Relaxed structures: Ca2AgSi3

In Ca2AgSi3, one Si atom in 12 (site 2 of 2) was replaced by As or Sn. All runs used one cell of 24 atoms, in which the atoms and the lattice relaxed.

Ca2AgSi3 (Fmmm), relaxed in HISS:
{"group": "Fmmm", "cell": {"a": 8.295, "b": 8.702, "c": 14.35}, "sites": [["Ag", "8i", 0, 0, 0.3334], ["Ca", "8f", 0.25, 0.25, 0.25], ["Ca", "8h", 0, 0.247, 0], ["Si", "8i", 0, 0, 0.161], ["Si", "16n", 0.243, 0, 0.0805]]}

As substituting for Si (site 2 of 2) in Ca2AgSi3 (Fmmm), 1 in 12, relaxed in r2SCAN:
24
Lattice="8.3159 0 -0.0077 0.0066 4.3345 -7.174 -0.0066 4.3345 7.174" pbc="T T T"
As 2.023 4.335 -6.02
Si 6.288 4.335 -6.046
Si 8.255 4.335 -4.812
Ag 4.242 4.335 -4.746
Ca 2.077 2.174 -3.583
Ca 2.077 6.495 -3.583
Ag 0.004 4.335 -2.371
Si 4.15 4.335 -2.311
Si 2.124 4.335 -1.155
Si 6.192 4.335 -1.175
Ca 8.313 2.146 -0.006
Ca 4.16 2.208 -0.012
Ca 4.16 6.461 -0.012
Ca 8.313 6.523 -0.006
Si 2.12 4.335 1.172
Si 6.191 4.335 1.159
Si 4.155 4.335 2.318
Ag 0.001 4.335 2.389
Ca 6.236 2.185 3.583
Ca 6.236 6.484 3.583
Ag 4.166 4.335 4.776
Si 8.301 4.335 4.84
Si 2.04 4.335 5.927
Si 6.282 4.335 5.991

As substituting for Si (site 2 of 2) in Ca2AgSi3 (Fmmm), 1 in 12, relaxed in PBEsol:
24
Lattice="8.281 0 -0.0058 0.005 4.2524 -7.1382 -0.005 4.2524 7.1382" pbc="T T T"
As 2.021 4.252 -5.984
Si 6.253 4.252 -6.008
Si 8.219 4.252 -4.781
Ag 4.213 4.252 -4.725
Ca 2.067 2.132 -3.566
Ca 2.067 6.372 -3.566
Ag 0.005 4.252 -2.358
Si 4.134 4.252 -2.305
Si 2.112 4.252 -1.153
Si 6.172 4.252 -1.17
Ca 8.28 2.102 -0.005
Ca 4.142 2.165 -0.009
Ca 4.142 6.34 -0.009
Ca 8.28 6.403 -0.005
Si 2.107 4.252 1.17
Si 6.171 4.252 1.158
Si 4.138 4.252 2.313
Ag 0.002 4.252 2.377
Ca 6.212 2.142 3.566
Ca 6.212 6.363 3.566
Ag 4.15 4.252 4.752
Si 8.268 4.252 4.811
Si 2.038 4.252 5.896
Si 6.249 4.252 5.96

As substituting for Si (site 2 of 2) in Ca2AgSi3 (Fmmm), 1 in 12, relaxed in HISS:
24
Lattice="8.297 0 -0.0066 0.0057 4.3703 -7.1744 -0.0057 4.3703 7.1744" pbc="T T T"
Si 6.282 4.37 -6.052
As 2.007 4.37 -6.026
Ag 4.222 4.37 -4.752
Si 8.243 4.37 -4.826
Ca 2.073 2.188 -3.574
Ca 2.073 6.552 -3.574
Ag 0.005 4.37 -2.377
Si 4.137 4.37 -2.304
Si 6.171 4.37 -1.172
Si 2.125 4.37 -1.15
Ca 4.155 2.238 -0.016
Ca 8.288 2.167 -0.007
Ca 4.155 6.502 -0.016
Ca 8.288 6.574 -0.007
Si 2.123 4.37 1.168
Si 6.172 4.37 1.155
Si 4.147 4.37 2.308
Ag 0.004 4.37 2.393
Ca 6.223 2.206 3.584
Ca 6.223 6.535 3.584
Ag 4.157 4.37 4.78
Si 8.284 4.37 4.856
Si 2.029 4.37 5.942
Si 6.277 4.37 5.998

As substituting for Si (site 2 of 2) in Ca2AgSi3 (Fmmm), 1 in 12, relaxed in HSE06:
24
Lattice="8.3257 0 -0.0072 0.0062 4.3525 -7.1849 -0.0062 4.3525 7.1849" pbc="T T T"
Si 6.299 4.352 -6.058
As 2.022 4.352 -6.031
Ag 4.24 4.352 -4.758
Si 8.268 4.352 -4.828
Ca 2.08 2.181 -3.583
Ca 2.08 6.524 -3.583
Ag 0.005 4.352 -2.377
Si 4.154 4.352 -2.31
Si 2.13 4.352 -1.155
Si 6.196 4.352 -1.176
Ca 4.167 2.226 -0.014
Ca 8.319 2.153 -0.006
Ca 4.167 6.479 -0.014
Ca 8.319 6.552 -0.006
Si 2.126 4.352 1.172
Si 6.196 4.352 1.159
Si 4.16 4.352 2.315
Ag 0.003 4.352 2.394
Ca 6.244 2.195 3.589
Ca 6.244 6.51 3.589
Ag 4.171 4.352 4.785
Si 8.312 4.352 4.857
Si 2.04 4.352 5.945
Si 6.293 4.352 6.003

Sn substituting for Si (site 2 of 2) in Ca2AgSi3 (Fmmm), 1 in 12, relaxed in r2SCAN:
24
Lattice="8.3827 0 0.0004 -0.0003 4.3457 -7.2562 0.0003 4.3457 7.2562" pbc="T T T"
Sn 2.083 4.346 -6.068
Si 6.327 4.346 -6.1
Si 8.258 4.346 -4.831
Ag 4.332 4.346 -4.731
Ca 2.094 2.162 -3.603
Ca 2.094 6.53 -3.603
Ag 8.375 4.346 -2.378
Si 4.198 4.346 -2.306
Si 2.146 4.346 -1.164
Si 6.234 4.346 -1.151
Ca 4.225 2.213 -0.013
Ca 8.339 2.164 -0.022
Ca 4.225 6.478 -0.013
Ca 8.339 6.527 -0.022
Si 2.148 4.346 1.173
Si 6.231 4.346 1.177
Si 4.193 4.346 2.332
Ag 8.379 4.346 2.391
Ca 6.29 2.189 3.637
Ca 6.29 6.502 3.637
Ag 4.218 4.346 4.804
Si 8.35 4.346 4.862
Si 2.037 4.346 5.922
Si 6.334 4.346 6.077

Sn substituting for Si (site 2 of 2) in Ca2AgSi3 (Fmmm), 1 in 12, relaxed in PBEsol:
24
Lattice="8.3456 0 0.0002 -0.0002 4.2618 -7.219 0.0002 4.2618 7.219" pbc="T T T"
Si 6.293 4.262 -6.066
Sn 2.074 4.262 -6.037
Si 8.222 4.262 -4.799
Ag 4.31 4.262 -4.709
Ca 2.085 2.122 -3.583
Ca 2.085 6.402 -3.583
Ag 8.339 4.262 -2.367
Si 4.178 4.262 -2.3
Si 2.128 4.262 -1.161
Si 6.213 4.262 -1.151
Ca 8.3 2.122 -0.023
Ca 4.209 2.171 -0.014
Ca 4.209 6.353 -0.014
Ca 8.3 6.401 -0.023
Si 2.131 4.262 1.173
Si 6.212 4.262 1.175
Si 4.175 4.262 2.327
Ag 8.343 4.262 2.38
Ca 6.262 2.147 3.619
Ca 6.262 6.376 3.619
Ag 4.2 4.262 4.78
Si 8.314 4.262 4.831
Si 2.036 4.262 5.888
Si 6.3 4.262 6.04

Sn substituting for Si (site 2 of 2) in Ca2AgSi3 (Fmmm), 1 in 12, relaxed in HISS:
24
Lattice="8.3815 0 0.0008 -0.0007 4.3717 -7.2556 0.0007 4.3717 7.2556" pbc="T T T"
Sn 2.075 4.372 -6.073
Si 6.332 4.372 -6.105
Si 8.258 4.372 -4.846
Ag 4.325 4.372 -4.734
Ca 2.095 2.173 -3.601
Ca 2.095 6.57 -3.601
Ag 8.374 4.372 -2.379
Si 4.199 4.372 -2.294
Si 2.157 4.372 -1.158
Si 6.224 4.372 -1.145
Ca 4.226 2.231 -0.011
Ca 8.335 2.174 -0.022
Ca 4.226 6.512 -0.011
Ca 8.335 6.57 -0.022
Si 2.159 4.372 1.166
Si 6.221 4.372 1.17
Si 4.193 4.372 2.318
Ag 8.379 4.372 2.392
Ca 6.291 2.202 3.635
Ca 6.291 6.542 3.635
Ag 4.217 4.372 4.803
Si 8.347 4.372 4.877
Si 2.027 4.372 5.931
Si 6.341 4.372 6.084

Sn substituting for Si (site 2 of 2) in Ca2AgSi3 (Fmmm), 1 in 12, relaxed in HSE06:
24
Lattice="8.3982 0 0.0012 -0.001 4.3591 -7.2686 0.001 4.3591 7.2686" pbc="T T T"
Sn 2.083 4.359 -6.081
Si 6.339 4.359 -6.113
Si 8.273 4.359 -4.849
Ag 4.335 4.359 -4.74
Ca 2.099 2.167 -3.606
Ca 2.099 6.551 -3.606
Ag 8.391 4.359 -2.383
Si 4.207 4.359 -2.302
Si 2.156 4.359 -1.162
Si 6.242 4.359 -1.15
Ca 4.236 2.226 -0.011
Ca 8.351 2.166 -0.022
Ca 4.236 6.492 -0.011
Ca 8.351 6.552 -0.022
Si 2.158 4.359 1.171
Si 6.239 4.359 1.176
Si 4.201 4.359 2.328
Ag 8.396 4.359 2.396
Ca 6.304 2.196 3.643
Ca 6.304 6.522 3.643
Ag 4.225 4.359 4.812
Si 8.364 4.359 4.88
Si 2.036 4.359 5.937
Si 6.349 4.359 6.092
